Relaxed structures: SrTaNiAs2

In SrTaNiAs2, a fraction x of the Ta atoms was replaced by Ti. Every composition used one cell of 10 atoms with 2 of these sites, and the atoms and the lattice relaxed.

SrTaNiAs2 (F222), relaxed in r2SCAN (our DFT code):
{"group": "F222", "cell": {"a": 5.585, "b": 5.587, "c": 13.269}, "sites": [["As", "8g", 0, 0, 0.3661], ["Ni", "4d", 0.25, 0.25, 0.75], ["Sr", "4a", 0, 0, 0], ["Ta", "4c", 0.25, 0.25, 0.25]]}

SrTaNiAs2 (F222), relaxed in PBEsol (our DFT code):
{"group": "F222", "cell": {"a": 5.557, "b": 5.559, "c": 12.963}, "sites": [["As", "8g", 0, 0, 0.3687], ["Ni", "4d", 0.25, 0.25, 0.75], ["Sr", "4a", 0, 0, 0], ["Ta", "4c", 0.25, 0.25, 0.25]]}

SrTaNiAs2 (F222), relaxed in SCAN+rVV10 (VASP):
{"group": "F222", "cell": {"a": 5.549, "b": 5.556, "c": 13.128}, "sites": [["As", "8g", 0, 0, 0.3663], ["Ni", "4c", 0.25, 0.25, 0.25], ["Sr", "4a", 0, 0, 0], ["Ta", "4d", 0.25, 0.25, 0.75]]}

SrTaNiAs2 (F222), relaxed in r2SCAN+rVV10 (our DFT code):
{"group": "F222", "cell": {"a": 5.562, "b": 5.565, "c": 13.184}, "sites": [["As", "8g", 0, 0, 0.367], ["Ni", "4d", 0.25, 0.25, 0.75], ["Sr", "4a", 0, 0, 0], ["Ta", "4c", 0.25, 0.25, 0.25]]}

SrTaNiAs2 (started in F222), relaxed in HSE06 (our DFT code):
{"group": "I-4m2", "cell": {"a": 3.962, "c": 13.176}, "sites": [["As", "4e", 0, 0, 0.3654], ["Ni", "2c", 0, 0.5, 0.25], ["Sr", "2a", 0, 0, 0], ["Ta", "2d", 0, 0.5, 0.75]]}

Sr2TaTiNi2As4 (C222), relaxed in PBEsol (our DFT code):
{"group": "C222", "cell": {"a": 5.575, "b": 12.742, "c": 5.572}, "sites": [["As", "8l", 0.2477, 0.3829, 0.2517], ["Ni", "2b", 0, 0.5, 0], ["Ni", "2d", 0, 0, 0.5], ["Sr", "4k", 0.25, 0.25, 0.7509], ["Ta", "2a", 0, 0, 0], ["Ti", "2c", 0, 0.5, 0.5]]}

Sr2TaTiNi2As4 (C222), relaxed in SCAN+rVV10 (VASP):
{"group": "C222", "cell": {"a": 5.568, "b": 12.923, "c": 5.576}, "sites": [["As", "8l", 0.2488, 0.3849, 0.2506], ["Ni", "2b", 0, 0.5, 0], ["Ni", "2d", 0, 0, 0.5], ["Sr", "4k", 0.25, 0.25, 0.7507], ["Ta", "2a", 0, 0, 0], ["Ti", "2c", 0, 0.5, 0.5]]}

Sr2TaTiNi2As4 (C222), relaxed in r2SCAN+rVV10 (our DFT code):
{"group": "C222", "cell": {"a": 5.583, "b": 12.988, "c": 5.578}, "sites": [["As", "8l", 0.2483, 0.3845, 0.2513], ["Ni", "2b", 0, 0.5, 0], ["Ni", "2d", 0, 0, 0.5], ["Sr", "4k", 0.25, 0.25, 0.7507], ["Ta", "2a", 0, 0, 0], ["Ti", "2c", 0, 0.5, 0.5]]}

SrTiNiAs2 (I-4m2), relaxed in r2SCAN (our DFT code):
{"group": "I-4m2", "cell": {"a": 3.966, "c": 12.914}, "sites": [["As", "4e", 0, 0, 0.363], ["Ni", "2d", 0, 0.5, 0.75], ["Sr", "2a", 0, 0, 0], ["Ti", "2c", 0, 0.5, 0.25]]}

SrTiNiAs2 (started in I-4m2), relaxed in SCAN+rVV10 (VASP):
{"group": "F222", "cell": {"a": 5.577, "b": 5.584, "c": 12.785}, "sites": [["As", "8g", 0, 0, 0.3637], ["Ni", "4c", 0.25, 0.25, 0.25], ["Sr", "4a", 0, 0, 0], ["Ti", "4d", 0.25, 0.25, 0.75]]}

SrTiNiAs2 (I-4m2), relaxed in r2SCAN+rVV10 (our DFT code):
{"group": "I-4m2", "cell": {"a": 3.951, "c": 12.826}, "sites": [["As", "4e", 0, 0, 0.3639], ["Ni", "2d", 0, 0.5, 0.75], ["Sr", "2a", 0, 0, 0], ["Ti", "2c", 0, 0.5, 0.25]]}

SrTiNiAs2 (I-4m2), relaxed in HSE06 (our DFT code):
{"group": "I-4m2", "cell": {"a": 3.96, "c": 12.903}, "sites": [["As", "4e", 0, 0, 0.3624], ["Ni", "2c", 0, 0.5, 0.25], ["Sr", "2a", 0, 0, 0], ["Ti", "2d", 0, 0.5, 0.75]]}
